Relaxed structures: Rh3Al

One point defect at a time was put into Rh3Al: Rh vacancy; Al-on-Rh antisite. The perfect cell has 24 atoms. Its lattice was held, and the atoms relaxed.

Rh3Al (P63/mmc), relaxed in PBEsol (GPAW):
{"group": "P6_3/mmc", "cell": {"a": 5.397, "c": 4.324}, "sites": [["Al", "2c", "1/3", "2/3", 0.25], ["Rh", "6h", 0.1671, 0.3343, 0.75]]}

A neutral Rh vacancy in Rh3Al (P63/mmc), 24-atom cell, relaxed in r2SCAN (VASP):
23
Lattice="5.4049 0 4.3327 -2.7025 4.6808 4.3327 -2.7025 -4.6808 4.3327" pbc="T T T"
Rh -1.308 0.796 3.242
Rh 0.036 -1.531 3.257
Rh -2.692 -3.11 5.444
Al -0.018 -3.138 5.436
Rh -1.359 -0.781 5.391
Rh 1.366 -0.776 5.387
Rh 4.049 -0.787 5.44
Al -2.7 1.562 5.416
Rh 0.031 1.551 5.37
Al 2.679 1.554 5.396
Rh -1.344 3.932 5.461
Rh 1.288 -3.918 7.591
Rh -0.046 -1.607 7.573
Al 2.672 -1.578 7.582
Al -2.725 -1.526 7.597
Rh -4.056 0.824 7.586
Rh -1.349 0.797 7.566
Rh 1.388 0.756 7.578
Al 0.018 3.084 7.567
Rh 2.718 3.114 7.598
Rh -1.348 -0.778 9.749
Rh 1.351 -0.785 9.742
Rh -0.005 1.563 9.755

A neutral Rh vacancy in Rh3Al (P63/mmc), 24-atom cell, relaxed in PBEsol (GPAW):
23
Lattice="5.3969 0 4.3241 -2.6984 4.6738 4.3241 -2.6984 -4.6738 4.3241" pbc="T T T"
Rh -1.31 0.793 3.234
Rh 0.032 -1.531 3.252
Rh -2.693 -3.109 5.432
Al -0.028 -3.139 5.446
Rh -1.355 -0.779 5.383
Rh 1.358 -0.777 5.378
Rh 4.045 -0.785 5.427
Rh 0.023 1.546 5.364
Al 2.665 1.545 5.364
Al -2.696 1.56 5.405
Rh -1.348 3.921 5.446
Rh 1.305 -3.91 7.574
Rh -0.035 -1.588 7.56
Al 2.671 -1.574 7.567
Al -2.71 -1.539 7.581
Rh -4.046 0.818 7.573
Rh -1.345 0.797 7.558
Rh 1.384 0.76 7.561
Al 0.01 3.097 7.554
Rh 2.716 3.11 7.577
Rh -1.346 -0.777 9.729
Rh 1.35 -0.78 9.724
Rh -0.001 1.559 9.734

A neutral Al-on-Rh antisite in Rh3Al (P63/mmc), 24-atom cell, relaxed in r2SCAN (VASP):
24
Lattice="5.4049 0 4.3327 -2.7025 4.6808 4.3327 -2.7025 -4.6808 4.3327" pbc="T T T"
Al 1.272 0.735 3.25
Rh -1.35 0.798 3.246
Rh 0.016 -1.568 3.253
Rh -2.65 -3.082 5.439
Al 0.032 -3.102 5.365
Rh 1.411 -0.754 5.393
Rh -1.333 -0.74 5.373
Al -2.695 1.565 5.416
Rh 0.059 1.593 5.374
Rh 4.098 -0.784 5.458
Al 2.735 1.579 5.467
Rh -1.293 3.935 5.458
Rh 1.227 -3.957 7.593
Rh -0.111 -1.64 7.572
Al 2.671 -1.579 7.582
Al -2.759 -1.483 7.57
Rh -4.074 0.785 7.573
Rh -1.357 0.767 7.571
Rh 1.345 0.761 7.592
Al 0.038 3.033 7.594
Rh 2.688 3.122 7.593
Rh -1.321 -0.763 9.749
Rh 1.356 -0.79 9.727
Rh -0.007 1.569 9.77

A neutral Al-on-Rh antisite in Rh3Al (P63/mmc), 24-atom cell, relaxed in PBEsol (GPAW):
24
Lattice="5.3969 0 4.3241 -2.6984 4.6738 4.3241 -2.6984 -4.6738 4.3241" pbc="T T T"
Rh 0.014 -1.567 3.244
Al 1.269 0.733 3.243
Rh -1.35 0.796 3.242
Rh -2.653 -3.08 5.426
Al 0.034 -3.097 5.355
Rh 1.403 -0.757 5.384
Rh 4.09 -0.778 5.446
Rh -1.327 -0.743 5.364
Al -2.693 1.561 5.405
Rh 0.054 1.588 5.367
Rh -1.296 3.927 5.443
Al 2.731 1.578 5.455
Rh 1.236 -3.946 7.576
Rh -0.101 -1.63 7.558
Al 2.666 -1.577 7.567
Al -2.753 -1.479 7.556
Rh -4.071 0.785 7.56
Rh -1.352 0.766 7.556
Rh 1.343 0.756 7.574
Al 0.041 3.029 7.578
Rh 2.685 3.12 7.578
Rh -1.32 -0.762 9.729
Rh 1.353 -0.786 9.711
Rh -0.004 1.565 9.747
